Crystal record: K4SO3 (P3m1)

This crystal was derived from LiO (P63/mmc) by replacing 25% of the O by S in an ordered pattern, then replacing Li by K.

VASP relaxed the cell in PBE, with PBE PAW potentials (O, S, K_sv), a 520 eV cutoff, Gaussian smearing of 0.02 eV. That geometry also served for the hybrid HSE06 (VASP). A copy was also relaxed with the machine-learned potential SevenNet-l3i5+D3(BJ) and r2SCAN (VASP).

Computing times, on virtual CPUs of a shared server
Method | k-points | Work | Runs | Total CPU time
PBE (VASP) | 7×7×3 or 9×9×3 | 4 cells of 8 atoms, relaxed, some with phonons, elastic constants and permittivity | 157 | 7.8 h
r2SCAN (VASP) | 7×7×3 or 9×9×3 | 4 cells of 8 atoms, relaxed, some with phonons and elastic constants | 114 | 13 h
HSE06 (VASP) | 4×4×2 or 5×5×2 | 4 cells of 8 atoms, fixed geometry | 4 | 62 min
This crystal was computed as one of a series. A total includes any relaxation, mostly from another method's geometry, and further runs for band edges, spin states, other properties or references, whose cells and meshes can differ.

The formation energy's elemental references include the S8 molecule.

The crystal is trigonal (P3m1). Its primitive cell in POSCAR format:
K4SO3
1.0
4.5809 0 0
-2.2905 3.9672 0
0 0 9.4691
K S O
4 1 3
Direct
0 0 0.0107
0 0 0.4846
0.3333 0.6667 0.228
0.6667 0.3333 0.8103
0.3333 0.6667 0.6741
0.6667 0.3333 0.1356
0.6667 0.3333 0.299
0.3333 0.6667 0.8577

At 0 K, PBE finds almost no stiffness against one strain, though r2SCAN finds no imaginary vibration at the zone centre.

Property | Method and value
Band gap (eV) | PBE gives 1.59, HSE06 gives 3.03, r2SCAN gives 2.14
Formation energy (eV/atom) | PBE gives −1.011, SevenNet-l3i5+D3(BJ) gives −1.135
Volume per atom (Å³) | PBE gives 21.51, SevenNet-l3i5+D3(BJ) gives 20.38, r2SCAN gives 20.08
Mean static permittivity | PBE gives 9.5
Bulk modulus (GPa) | SevenNet-l3i5+D3(BJ) gives 30, r2SCAN gives 29
Harmonic-mean electron mass (m_e) | PBE gives 1.191
Harmonic-mean hole mass (m_e) | PBE gives 1.80
Mean electronic permittivity | PBE gives 2.85

In PBE the gap is direct; the valence edge is mainly O p and S p.